Relaxed structures: In2TeSe

Hydrostatic pressure was applied to In2TeSe. The atoms and the lattice relaxed at each pressure.

In2TeSe (P4/mmm), unstable to distortion according to a learned potential, relaxed in rev-vdW-DF2 (VASP):
{"group": "P4/mmm", "cell": {"a": 3.672, "c": 7.838}, "sites": [["In", "2g", 0, 0, 0.2222], ["Se", "1c", 0.5, 0.5, 0], ["Te", "1d", 0.5, 0.5, 0.5]]}

In2TeSe (P4/mmm), unstable to distortion according to a learned potential, relaxed in LDA (CP2K):
{"group": "P4/mmm", "cell": {"a": 3.608, "c": 7.616}, "sites": [["In", "2g", 0, 0, 0.2229], ["Se", "1c", 0.5, 0.5, 0], ["Te", "1d", 0.5, 0.5, 0.5]]}

In2TeSe (P4/mmm), at 1.5 GPa, relaxed in r2SCAN (VASP):
{"group": "P4/mmm", "cell": {"a": 3.674, "c": 7.524}, "sites": [["In", "2g", 0, 0, 0.2319], ["Se", "1c", 0.5, 0.5, 0], ["Te", "1d", 0.5, 0.5, 0.5]]}

In2TeSe (P4/mmm), at 1.5 GPa, relaxed in PBEsol (Quantum ESPRESSO):
{"group": "P4/mmm", "cell": {"a": 3.589, "c": 7.534}, "sites": [["In", "2g", 0, 0, 0.2269], ["Se", "1c", 0.5, 0.5, 0], ["Te", "1d", 0.5, 0.5, 0.5]]}

In2TeSe (P4/mmm), at 1.5 GPa, relaxed in rev-vdW-DF2 (VASP):
{"group": "P4/mmm", "cell": {"a": 3.639, "c": 7.724}, "sites": [["In", "2g", 0, 0, 0.2244], ["Se", "1c", 0.5, 0.5, 0], ["Te", "1d", 0.5, 0.5, 0.5]]}

In2TeSe (P4/mmm), at 1.5 GPa, relaxed in LDA (CP2K):
{"group": "P4/mmm", "cell": {"a": 3.581, "c": 7.52}, "sites": [["In", "2g", 0, 0, 0.2246], ["Se", "1c", 0.5, 0.5, 0], ["Te", "1d", 0.5, 0.5, 0.5]]}

In2TeSe (P4/mmm), at 3 GPa, relaxed in r2SCAN (VASP):
{"group": "P4/mmm", "cell": {"a": 3.644, "c": 7.447}, "sites": [["In", "2g", 0, 0, 0.2327], ["Se", "1c", 0.5, 0.5, 0], ["Te", "1d", 0.5, 0.5, 0.5]]}

In2TeSe (P4/mmm), at 3 GPa, relaxed in PBEsol (Quantum ESPRESSO):
{"group": "P4/mmm", "cell": {"a": 3.569, "c": 7.418}, "sites": [["In", "2g", 0, 0, 0.2291], ["Se", "1c", 0.5, 0.5, 0], ["Te", "1d", 0.5, 0.5, 0.5]]}

In2TeSe (P4/mmm), at 3 GPa, relaxed in rev-vdW-DF2 (VASP):
{"group": "P4/mmm", "cell": {"a": 3.612, "c": 7.62}, "sites": [["In", "2g", 0, 0, 0.226], ["Se", "1c", 0.5, 0.5, 0], ["Te", "1d", 0.5, 0.5, 0.5]]}

In2TeSe (P4/mmm), at 3 GPa, relaxed in LDA (CP2K):
{"group": "P4/mmm", "cell": {"a": 3.558, "c": 7.433}, "sites": [["In", "2g", 0, 0, 0.226], ["Se", "1c", 0.5, 0.5, 0], ["Te", "1d", 0.5, 0.5, 0.5]]}

In2TeSe (P4/mmm), at 6 GPa, relaxed in r2SCAN (VASP):
{"group": "P4/mmm", "cell": {"a": 3.593, "c": 7.322}, "sites": [["In", "2g", 0, 0, 0.2337], ["Se", "1c", 0.5, 0.5, 0], ["Te", "1d", 0.5, 0.5, 0.5]]}

In2TeSe (P4/mmm), at 6 GPa, relaxed in PBEsol (Quantum ESPRESSO):
{"group": "P4/mmm", "cell": {"a": 3.528, "c": 7.281}, "sites": [["In", "2g", 0, 0, 0.2309], ["Se", "1c", 0.5, 0.5, 0], ["Te", "1d", 0.5, 0.5, 0.5]]}

In2TeSe (P4/mmm), at 6 GPa, relaxed in rev-vdW-DF2 (VASP):
{"group": "P4/mmm", "cell": {"a": 3.572, "c": 7.408}, "sites": [["In", "2g", 0, 0, 0.2298], ["Se", "1c", 0.5, 0.5, 0], ["Te", "1d", 0.5, 0.5, 0.5]]}

In2TeSe (P4/mmm), at 6 GPa, relaxed in LDA (CP2K):
{"group": "P4/mmm", "cell": {"a": 3.517, "c": 7.299}, "sites": [["In", "2g", 0, 0, 0.228], ["Se", "1c", 0.5, 0.5, 0], ["Te", "1d", 0.5, 0.5, 0.5]]}
